Computed properties of Na2BeGeSe4 (I-4)

The starting structure is a calculated one from the Alexandria database (agm004760766).

r2SCAN: meta-GGA DFT (our DFT code), gave the structure
HSE06: hybrid DFT (our DFT code), at the r2SCAN geometry
PBEsol: plane-wave DFT (our DFT code), relaxed for itself
PET-MAD-S 1.6: machine-learned potential, relaxed for itself

Computing times, on virtual CPUs of a shared AMD EPYC server
Method | k-points | One run
r2SCAN (our DFT code) | 6×6×6 | 76 s on 1 CPU
PBEsol (our DFT code) | 6×6×6 | 48 s on 1 CPU
r2SCAN (our DFT code, second run) | 6×6×6 | 63 s on 1 CPU
HLE17 (VASP) | 6×6×6 | not given
r2SCANh (VASP) | 3×3×3 | not given
HSE06 (our DFT code) | 3×3×3 | 80 s on 1 CPU
PET-MAD-S 1.6 | n/a | under 1 s on 1 CPU
One run is the wall time to compute the 8-atom cell from scratch, at fixed geometry with those k-points, plus any analysis of its bands, orbitals and charges, which differs between methods.

Property | Method and value
Band gap (eV) | r2SCAN gives 2.39, HSE06 gives 2.95, PBEsol gives 1.93
Formation energy (eV/atom) | r2SCAN gives −0.895, PBEsol gives −0.740, PET-MAD-S 1.6 gives −0.907
Volume per atom (Å³) | r2SCAN gives 24.18, PBEsol gives 23.72, PET-MAD-S 1.6 gives 24.18
Mean static permittivity | r2SCAN gives 9.4, PBEsol gives 10.8
Harmonic-mean electron mass (m_e) | r2SCAN gives 1.629
Harmonic-mean hole mass (m_e) | r2SCAN gives 0.53

In r2SCAN the valence edge is mainly Se p; the conduction edge is mainly Se p and Ge s. HLE17 in the program VASP disagrees on the harmonic-mean electron mass, giving 2.328 m_e.

At 0 K, r2SCAN finds no imaginary vibration at the zone centre, though PET-MAD-S 1.6 finds almost no stiffness against one strain.

The crystal is tetragonal (I-4). Its primitive cell in extended XYZ format, in Å:
8
Lattice="-3.2815 3.2815 4.491 3.2815 -3.2815 4.491 3.2815 3.2815 -4.491" pbc="T T T"
Be 0 0 4.491
Na 0 0 0
Na 3.281 0 2.245
Ge 0 3.281 2.245
Se -1.159 1.622 3.478
Se 1.659 2.122 1.013
Se 4.441 1.659 -1.013
Se 1.622 1.159 5.504

Na has 4 Se at 2.88 to 2.94 Å; Be has 4 Se at 2.24 Å; Ge has 4 Se at 2.37 Å.